Crystal record: Nb6Pd3Au (Amm2)

This crystal was built from Nb3Ag2 (I4/mmm) by replacing 75% of the Ag by Hg in an ordered pattern, then replacing Hg by Pd, then replacing Ag by Au.

Method
The geometry is from r2SCAN (our DFT code, 500 eV cutoff) under symmetry constraints. Values from the hybrid HSE06 (our DFT code) and PBEsol (our DFT code) follow a separate relaxation.

Computing times, on virtual CPUs of a shared AMD EPYC server
Method | k-points | One run
r2SCAN (our DFT code) | 6×6×6 | 2.1 min on 1 CPU
PBEsol (our DFT code) | 6×6×6 | 80 s on 1 CPU
MS0 (VASP) | 6×6×6 | not given
r2SCAN+SOC (our DFT code) | 6×6×6 | 2.9 min on 2 CPUs
HSE06 (our DFT code) | 6×6×6 | 1.8 min on 8 CPUs
One run is the wall time to compute the 10-atom cell from scratch, at fixed geometry with those k-points, plus any analysis of its bands, orbitals and charges, which differs between methods.

r2SCAN: This metal's shear constants change too much with the k-mesh or smearing to give. HSE06 tends to make a metal's bands too wide and its moments too large, so a GGA is often nearer to measurement. The density of states is a broadened average over interpolated bands, and can be 20% or more from the value at the Fermi level itself.

Properties
Property | r2SCAN | HSE06 | PBEsol
Formation energy (eV/atom) | −0.255 | −0.305 | −0.246
Volume per atom (Å³) | 17.01 | 16.87 | 16.60
Bulk modulus (GPa) | 189 | n/a | 198
Density of states at E_F (states/eV per atom) | 0.76 | 0.58 | 0.82
Highest phonon at Γ (cm⁻¹) | n/a | n/a | 236

It has no band gap in r2SCAN, and the states at the Fermi level are mainly Nb d. It has none in HSE06 either. With 8×8×8 k-points in place of 6×6×6, r2SCAN gives a density of states at E_F of 0.68 states/eV per atom.

Stability
At 0 K, PBEsol finds no imaginary vibration at the zone centre.

Structure
The crystal is orthorhombic, Amm2 (No. 38), with a = 4.701 Å, b = 4.701 Å, c = 15.397 Å. Its sites are Nb 2a (0, 0, 0.9994), 2b (1/2, 0, 0.5004), 2a (0, 0, 0.6032), 2b (1/2, 0, 0.1031), 2b (1/2, 0, 0.8950), 2a (0, 0, 0.3945); Pd 2a (0, 0, 0.8019), 2b (1/2, 0, 0.3026), 2a (0, 0, 0.1975); Au 2b (1/2, 0, 0.7024).